Cd3Ga3Te2SeI3 (P31m)

This crystal was built from HgGaTeI (P3m1) by replacing 33.3% of the Te by Se in an ordered pattern, then replacing Hg by Cd.

Method
We optimised the atoms and lattice with plane-wave HSE06+D3 in VASP, keeping the symmetry. For comparison we relaxed it with r2SCAN+D3(BJ) (our DFT code) and the machine-learned potential PET-OMat-S+D3(BJ).

Computing times, on virtual CPUs of a shared AMD EPYC server
Method | k-points | One run
HSE06+D3 (VASP) | 2×2×2 | not given
r2SCAN+D3(BJ) (our DFT code) | 4×4×3 | 98 s on 1 CPU
MS-PBEl (VASP) | 4×4×3 | not given
r2SCAN+rVV10 (VASP) | 4×4×3 | not given
ωB97X (VASP) | 2×2×2 | not given
PET-OMat-S+D3(BJ) | n/a | under 1 s on 1 CPU
One run is the wall time to compute the 12-atom cell from scratch, at fixed geometry with those k-points, plus any analysis of its bands, orbitals and charges, which differs between methods. Semilocal runs correct the energies, forces and stresses of HSE06+D3 (VASP) for a coarse k-mesh, and a single run's time leaves them out.

Spin-orbit coupling is left out of the properties listed below, though the crystal holds I and Te. The formation energy's elemental references include the I2 molecule. HSE06+D3 (VASP): In tests on layered crystals, this functional mostly had a layer's own lattice within 1%, but put the layers 2 to 3% too far apart. The HSE06+D3 k-mesh is coarse, which can put its gap about 0.1 eV off.

Structure
data_Cd3Ga3Te2SeI3
_symmetry_space_group_name_H-M 'P31m'
_symmetry_Int_Tables_number 157
_cell_length_a 7.053
_cell_length_b 7.053
_cell_length_c 9.149
_cell_angle_alpha 90
_cell_angle_beta 90
_cell_angle_gamma 120
loop_
_atom_site_label
_atom_site_fract_x
_atom_site_fract_y
_atom_site_fract_z
Ga1 0 0.6797 0.2738
Se1 0 0 0.3934
Te1 0.3333 0.6667 0.4101
I1 0 0.3349 0.8034
Cd1 0 0.6695 0.9937

Properties
Property | HSE06+D3 | r2SCAN+D3(BJ) | PET-OMat-S+D3(BJ)
Band gap (eV) | 1.74 | 1.39 | n/a
Formation energy (eV/atom) | n/a | −0.546 | −0.464
Volume per atom (Å³) | 32.85 | 32.33 | 31.87
Bulk modulus (GPa) | n/a | n/a | 22
Harmonic-mean electron mass (m_e) | n/a | 0.151 | n/a

In HSE06+D3 the valence edge is mainly Te p and I p. ωB97X typically makes a semiconductor's gap 4.2 eV too wide. The hybrid ωB97X in the program VASP disagrees on the band gap, giving 5.79 eV. Local-orbital BLYP+D3 in the program SIESTA disagrees on the band gap, giving 0.44 eV.

Stability
At 0 K, HSE06+D3 finds no imaginary vibration at the zone centre.